Pb3CdSe4 (I4/mmm)

Pb3CdSe4 was modelled from Pb3CdSe4 (P4/mmm) by rearranging the Cd and Pb atoms into a pattern of space group I4/mmm.

We optimised the atoms and lattice with plane-wave r2SCAN in VASP, keeping the symmetry. For comparison we relaxed it with PBEsol (VASP) and the machine-learned potential PET-OMat-S.

Computing times, on virtual CPUs of a shared Intel Xeon server
Method | k-points | One run
r2SCAN (VASP) | 6×6×6 | not given
r2SCAN (GPAW) | 6×6×6 | 41 min on 8 CPUs
PBEsol (VASP) | 6×6×6 | not given
TASK (VASP) | 6×6×6 | not given
HSE06 (VASP) | 6×6×6 | not given
PET-OMat-S | n/a | under 1 s on 1 CPU
One run is the wall time to compute the 16-atom cell from scratch, at fixed geometry with those k-points, plus any analysis of its bands, orbitals and charges, which differs between methods. HSE06 (VASP) takes its exact exchange from every second k-point along each axis.

A machine-learned potential finds that this structure, once disturbed, distorts and gains at least 10 meV per atom. The density of states is a broadened average over interpolated bands, and can be 20% or more from the value at the Fermi level itself.

Method | Formation energy (eV/atom) | Volume per atom (Å³) | Density of states within 0.4 eV of E_F (states/eV per atom)
r2SCAN | −0.641 | 27.94 | 0.05
PBEsol | −0.494 | 26.95 | 0.10
PET-OMat-S | −0.519 | 28.56 | n/a

It has no band gap in r2SCAN, and the states at the Fermi level are mainly Se p and Pb s. It has none in HSE06 either. TASK in the program VASP disagrees on the band gap, giving 0.28 eV.

At 0 K, PET-OMat-S finds it unstable, with imaginary vibration at the zone centre (down to 40i cm⁻¹). In r2SCAN another ordering, of space group P4/mmm, lies 4 meV/atom lower.

data_Pb3CdSe4
_symmetry_space_group_name_H-M 'I4/mmm'
_symmetry_Int_Tables_number 139
_cell_length_a 6.092
_cell_length_b 6.092
_cell_length_c 24.093
_cell_angle_alpha 90
_cell_angle_beta 90
_cell_angle_gamma 90
loop_
_atom_site_label
_atom_site_fract_x
_atom_site_fract_y
_atom_site_fract_z
Se1 0 0 0.2617
Se2 0 0 0.5
Se3 0 0 0
Se4 0 0.5 0.1244
Pb1 0 0.5 0
Pb2 0 0.5 0.25
Cd1 0 0 0.3777
Pb3 0 0 0.1261